Computed properties of LaHTeSe (Pm)

This crystal was derived from YHSe2 (P21/m) by replacing 50% of the Se by Te in an ordered pattern, then replacing Y by La.

HSE06+D3: hybrid DFT (VASP), gave the structure
r2SCAN+D3(BJ): meta-GGA DFT (our DFT code), relaxed for itself
PET-MAD-S 1.6+D3(BJ): machine-learned potential, relaxed for itself

Computing times, on virtual CPUs of a shared AMD EPYC server
Method | k-points | One run
HSE06+D3 (VASP) | 2×3×2 | not given
r2SCAN+D3(BJ) (our DFT code) | 4×6×3 | 60 s on 1 CPU
r2SCAN (VASP) | 4×6×3 | not given
rMGGAC (VASP) | 4×6×3 | not given
M08-SO (VASP) | 3×3×2 | not given
PET-MAD-S 1.6+D3(BJ) | n/a | under 1 s on 1 CPU
One run is the wall time to compute the 8-atom cell from scratch, at fixed geometry with those k-points, plus any analysis of its bands, orbitals and charges, which differs between methods. Semilocal runs correct the energies, forces and stresses of HSE06+D3 (VASP) for a coarse k-mesh, and a single run's time leaves them out.

An atom moved by 1.4 Å as the cell relaxed, so its bonds may not be those that it was built with. The cell's proportions changed by 24% as it relaxed. Spin-orbit coupling is left out of the properties listed below, though the crystal holds Te. HSE06+D3 (VASP): In tests on layered crystals, this functional mostly had a layer's own lattice within 1%, but put the layers 2 to 3% too far apart. The HSE06+D3 k-mesh is coarse, which can put its gap about 0.1 eV off.

Monoclinic, Pm (No. 6), with a = 6.031 Å, b = 4.730 Å, c = 7.583 Å, β = 92.0°
H 1b (0.861, 1/2, 0.021), 1a (0.956, 0, 0.141)
Te 1b (0.849, 1/2, 0.403), 1b (0.622, 1/2, 0.905)
Se 1a (0.349, 0, 0.536), 1a (0.155, 0, 0.034)
La 1b (0.344, 1/2, 0.286), 1a (0.865, 0, 0.674)

Property | HSE06+D3 | r2SCAN+D3(BJ) | PET-MAD-S 1.6+D3(BJ)
Band gap (eV) | 2.52 | 2.12 | n/a
Formation energy (eV/atom) | n/a | −1.245 | −1.254
Volume per atom (Å³) | 27.02 | 27.12 | 26.79
Bulk modulus (GPa) | n/a | n/a | 40
Harmonic-mean electron mass (m_e) | n/a | 1.159 | n/a

In HSE06+D3 the gap is direct; the valence edge is mainly Te p and Se p. M08-SO typically makes a semiconductor's gap 1.7 eV too wide. The hybrid M08-SO in the program VASP disagrees on the band gap, giving 4.18 eV.

At 0 K, HSE06+D3 finds no imaginary vibration at the zone centre.